Relaxed structures: RhPtGe2

In RhPtGe2, one Rh atom in 8 was replaced by Co, Ru or Ag. All runs used one cell of 32 atoms, in which the atoms and the lattice relaxed.

RhPtGe2 (Pmn21), relaxed in HSE06:
{"group": "Pmn2_1", "cell": {"a": 3.607, "b": 5.539, "c": 6.215}, "sites": [["Ge", "2a", 0, 0.4341, 0.2806], ["Ge", "2a", 0, 0.9389, 0.6179], ["Pt", "2a", 0, 0.2528, 0.8958], ["Rh", "2a", 0, 0.7504, 0.9981]]}

Co substituting for Rh in RhPtGe2 (Pmn21), 1 in 8, relaxed in r2SCAN:
32
Lattice="0 5.531 6.2262 0 -5.5321 6.2271 7.2478 5.5316 -0.0005" pbc="T T T"
Ge 1.778 2.383 1.341
Ge 0 0.379 2.345
Rh 1.778 -1.384 3.133
Rh 5.469 4.147 3.133
Pt 1.819 1.398 3.754
Pt 5.442 1.397 3.77
Pt 5.429 6.93 3.753
Ge 0 -2.469 4.525
Ge 0 3.122 4.48
Ge 3.623 3.132 4.468
Ge 1.807 -0.334 5.492
Ge 5.446 -0.302 5.513
Ge 1.802 5.229 5.513
Ge 5.441 5.198 5.492
Rh 0 1.384 6.247
Rh 3.624 1.385 6.248
Rh 3.624 6.917 6.247
Co 0 -4.15 6.285
Pt 0 -1.432 6.86
Pt 3.623 -1.397 6.858
Pt 3.625 4.134 6.858
Pt 0 4.173 6.855
Ge 1.809 2.416 7.594
Ge 5.47 2.382 7.568
Ge 5.438 7.947 7.594
Ge 0 0.326 8.603
Ge 3.622 0.316 8.616
Ge 3.626 5.848 8.615
Rh 1.8 -1.385 9.344
Rh 5.448 4.146 9.343
Pt 1.805 1.396 9.997
Ge 3.625 3.132 10.694

Co substituting for Rh in RhPtGe2 (Pmn21), 1 in 8, relaxed in PBEsol:
32
Lattice="0 5.5074 6.1761 0 -5.5091 6.1776 7.2307 5.5083 -0.0007" pbc="T T T"
Ge 1.776 2.364 1.317
Ge 0 0.381 2.335
Rh 1.768 -1.366 3.095
Rh 5.463 4.142 3.094
Pt 1.814 1.405 3.734
Pt 5.417 6.914 3.734
Pt 5.426 1.404 3.753
Ge 0 3.118 4.438
Ge 3.613 3.132 4.421
Ge 0 -2.452 4.487
Ge 1.802 -0.338 5.458
Ge 5.439 -0.302 5.483
Ge 1.792 5.206 5.482
Ge 5.429 5.17 5.457
Co 0 -4.149 6.213
Rh 0 1.363 6.18
Rh 3.612 1.367 6.179
Rh 3.618 6.875 6.179
Pt 0 -1.437 6.824
Pt 3.616 -1.405 6.818
Pt 0 4.135 6.819
Pt 3.615 4.103 6.817
Ge 1.805 2.395 7.525
Ge 5.454 2.363 7.494
Ge 5.425 7.903 7.525
Ge 0 0.333 8.544
Ge 3.614 0.317 8.557
Ge 3.617 5.825 8.556
Rh 1.792 -1.368 9.255
Rh 5.438 4.141 9.254
Pt 1.804 1.403 9.93
Ge 3.617 3.131 10.598

Co substituting for Rh in RhPtGe2 (Pmn21), 1 in 8, relaxed in HSE06:
32
Lattice="0 5.5207 6.2011 0 -5.5241 6.2041 7.1943 5.5224 -0.0015" pbc="T T T"
Ge 1.759 2.364 1.34
Ge 0 0.381 2.332
Rh 1.785 -1.378 3.11
Rh 5.41 4.144 3.109
Pt 1.801 1.399 3.753
Pt 5.418 1.397 3.772
Pt 5.394 6.921 3.751
Ge 0 -2.434 4.495
Ge 0 3.131 4.456
Ge 3.598 3.128 4.458
Ge 1.797 -0.343 5.465
Ge 5.398 -0.323 5.482
Ge 1.796 5.199 5.48
Ge 5.397 5.18 5.464
Rh 0 1.381 6.217
Rh 3.6 1.375 6.22
Rh 3.594 6.898 6.219
Co 0 -4.142 6.257
Pt 0 -1.431 6.833
Pt 3.592 -1.402 6.846
Pt 3.603 4.121 6.845
Pt 0 4.166 6.829
Ge 5.435 2.362 7.542
Ge 1.794 2.399 7.567
Ge 5.4 7.922 7.566
Ge 0 0.325 8.562
Ge 3.592 0.334 8.58
Ge 3.602 5.856 8.578
Rh 1.799 -1.381 9.301
Rh 5.396 4.142 9.299
Pt 1.777 1.395 9.974
Ge 3.597 3.127 10.661

Ru substituting for Rh in RhPtGe2 (Pmn21), 1 in 8, relaxed in r2SCAN:
32
Lattice="0 5.5643 6.2735 0 -5.5666 6.2756 7.1994 5.5655 -0.001" pbc="T T T"
Ge 1.777 2.427 1.39
Ge 0 0.365 2.359
Rh 1.772 -1.393 3.164
Rh 1.786 4.171 3.164
Rh 5.428 4.172 3.163
Pt 1.812 1.403 3.79
Pt 5.387 1.399 3.765
Pt 5.387 6.968 3.789
Ge 0 -2.448 4.543
Ge 0 3.12 4.532
Ge 3.604 3.149 4.517
Ge 1.804 -0.324 5.529
Ge 5.418 -0.324 5.531
Ge 1.781 5.241 5.53
Ge 5.395 5.242 5.528
Ru 0 -4.182 6.294
Rh 0 1.387 6.308
Rh 3.628 1.393 6.293
Rh 3.572 6.959 6.292
Pt 0 -1.387 6.911
Pt 3.602 -1.405 6.912
Pt 0 4.134 6.917
Pt 3.598 4.16 6.911
Ge 1.815 2.422 7.66
Ge 5.422 2.425 7.665
Ge 5.385 7.987 7.659
Ge 0 0.337 8.663
Ge 3.608 0.318 8.663
Ge 3.591 5.883 8.662
Rh 5.413 4.17 9.438
Pt 1.813 1.398 10.039
Ge 3.595 3.148 10.791

Ru substituting for Rh in RhPtGe2 (Pmn21), 1 in 8, relaxed in PBEsol:
32
Lattice="0 5.5411 6.2268 0 -5.5428 6.2283 7.1795 5.542 -0.0008" pbc="T T T"
Ge 1.773 2.41 1.374
Ge 0 0.365 2.352
Rh 1.768 -1.374 3.123
Rh 5.412 4.168 3.122
Pt 1.805 1.411 3.776
Pt 5.371 1.407 3.751
Pt 5.374 6.953 3.775
Ge 0 -2.428 4.501
Ge 0 3.118 4.489
Ge 3.595 3.144 4.476
Ge 1.8 -0.327 5.497
Ge 5.403 -0.33 5.497
Ge 1.777 5.212 5.496
Ge 5.38 5.215 5.496
Ru 0 -4.175 6.233
Rh 0 1.369 6.244
Rh 3.62 1.374 6.231
Rh 3.559 6.916 6.23
Pt 0 -1.394 6.874
Pt 3.591 -1.413 6.874
Pt 0 4.105 6.88
Pt 3.588 4.129 6.874
Ge 1.81 2.402 7.594
Ge 5.406 2.409 7.602
Ge 5.369 7.944 7.594
Ge 0 0.34 8.608
Ge 3.6 0.322 8.606
Ge 3.579 5.864 8.606
Rh 1.784 -1.376 9.352
Rh 5.395 4.166 9.352
Pt 1.809 1.406 9.978
Ge 3.585 3.143 10.704

Ru substituting for Rh in RhPtGe2 (Pmn21), 1 in 8, relaxed in HSE06:
32
Lattice="0 5.5628 6.2612 0 -5.5648 6.263 7.1263 5.5638 -0.0009" pbc="T T T"
Ge 1.76 2.415 1.393
Ge 0 0.379 2.348
Rh 5.391 4.172 3.149
Rh 1.735 -1.392 3.15
Pt 1.806 1.405 3.794
Pt 5.321 1.401 3.766
Pt 5.32 6.969 3.793
Ge 0 -2.447 4.548
Ge 0 3.118 4.533
Ge 3.567 3.17 4.505
Ge 1.785 -0.33 5.511
Ge 5.365 -0.33 5.513
Ge 1.761 5.233 5.512
Ge 5.342 5.233 5.51
Ru 0 -4.184 6.28
Rh 0 1.384 6.289
Rh 3.593 1.394 6.274
Rh 3.534 6.957 6.273
Pt 0 -1.387 6.908
Pt 3.565 -1.406 6.904
Pt 0 4.13 6.911
Pt 3.561 4.158 6.903
Ge 1.799 2.409 7.648
Ge 5.327 7.973 7.648
Ge 5.366 2.414 7.655
Ge 3.573 0.315 8.638
Ge 0 0.354 8.639
Ge 3.553 5.879 8.637
Rh 1.75 -1.393 9.412
Rh 5.376 4.171 9.411
Pt 1.806 1.4 10.028
Ge 3.559 3.169 10.767

Ag substituting for Rh in RhPtGe2 (Pmn21), 1 in 8, relaxed in r2SCAN:
32
Lattice="0 5.6176 6.2287 0 -5.604 6.2166 7.2777 5.6108 0.0061" pbc="T T T"
Ge 1.874 2.49 1.425
Ge 0 0.23 2.504
Rh 1.852 4.225 3.128
Rh 5.396 4.2 3.089
Pt 1.819 1.418 3.781
Pt 5.491 1.42 3.764
Pt 5.458 7.029 3.787
Ge 0 -2.337 4.372
Ge 3.659 3.142 4.489
Ge 0 3.188 4.468
Ge 5.396 -0.4 5.456
Ge 1.809 -0.324 5.519
Ge 1.882 5.211 5.462
Ge 5.469 5.287 5.525
Ag 0 -4.213 6.138
Rh 0 1.423 6.205
Rh 3.678 1.414 6.236
Rh 3.599 7.025 6.242
Pt 0 -1.447 6.893
Pt 3.624 -1.398 6.888
Pt 0 4.25 6.87
Pt 3.653 4.213 6.894
Ge 1.812 2.454 7.561
Ge 5.404 2.496 7.648
Ge 5.465 8.065 7.567
Ge 0 0.344 8.588
Ge 3.631 0.367 8.617
Ge 3.647 5.978 8.623
Rh 1.882 4.207 9.312
Rh 5.426 4.232 9.351
Pt 1.786 1.427 9.987
Ge 3.619 3.149 10.712

Ag substituting for Rh in RhPtGe2 (Pmn21), 1 in 8, relaxed in PBEsol:
32
Lattice="0 5.5941 6.1788 0 -5.5826 6.1686 7.2543 5.5884 0.0051" pbc="T T T"
Ge 1.861 2.461 1.404
Ge 0 0.243 2.493
Rh 5.377 4.197 3.052
Pt 5.476 1.429 3.749
Pt 1.816 1.427 3.766
Pt 5.439 7.015 3.771
Ge 0 -2.321 4.334
Ge 3.647 3.139 4.446
Ge 0 3.184 4.423
Ge 5.378 -0.403 5.421
Ge 1.876 5.185 5.426
Ge 1.805 -0.329 5.484
Ge 5.45 5.259 5.489
Ag 0 -4.21 6.08
Rh 0 1.403 6.143
Rh 3.663 1.393 6.171
Rh 3.591 6.981 6.176
Pt 3.611 -1.409 6.847
Pt 0 4.22 6.831
Pt 0 -1.456 6.851
Pt 3.643 4.18 6.852
Ge 1.806 2.436 7.492
Ge 5.448 8.025 7.498
Ge 5.393 2.467 7.578
Ge 0 0.345 8.526
Ge 3.616 0.37 8.556
Ge 3.638 5.958 8.561
Rh 1.877 4.203 9.225
Rh 1.843 -1.362 9.255
Rh 5.411 4.226 9.26
Pt 1.778 1.434 9.923
Ge 3.608 3.145 10.619

Ag substituting for Rh in RhPtGe2 (Pmn21), 1 in 8, relaxed in HSE06:
32
Lattice="0 5.5979 6.201 0 -5.583 6.1877 7.2517 5.5905 0.0066" pbc="T T T"
Ge 1.871 2.473 1.425
Ge 0 0.242 2.498
Rh 1.838 4.213 3.11
Rh 5.38 4.19 3.069
Pt 1.818 1.417 3.774
Pt 5.477 1.419 3.751
Pt 5.434 7.007 3.781
Ge 0 -2.313 4.346
Ge 0 3.183 4.45
Ge 3.65 3.14 4.464
Ge 5.379 -0.407 5.429
Ge 1.873 5.184 5.436
Ge 1.801 -0.327 5.497
Ge 5.451 5.263 5.503
Ag 0 -4.201 6.097
Rh 0 1.412 6.166
Rh 3.672 1.407 6.203
Rh 3.579 6.998 6.21
Pt 0 -1.452 6.874
Pt 3.611 -1.394 6.862
Pt 0 4.232 6.856
Pt 3.64 4.196 6.868
Ge 1.805 2.439 7.519
Ge 5.446 8.029 7.526
Ge 5.38 2.48 7.619
Ge 0 0.35 8.542
Ge 3.613 0.37 8.579
Ge 3.638 5.961 8.586
Rh 1.872 4.197 9.263
Rh 5.413 4.22 9.304
Pt 1.775 1.427 9.945
Ge 3.601 3.147 10.658
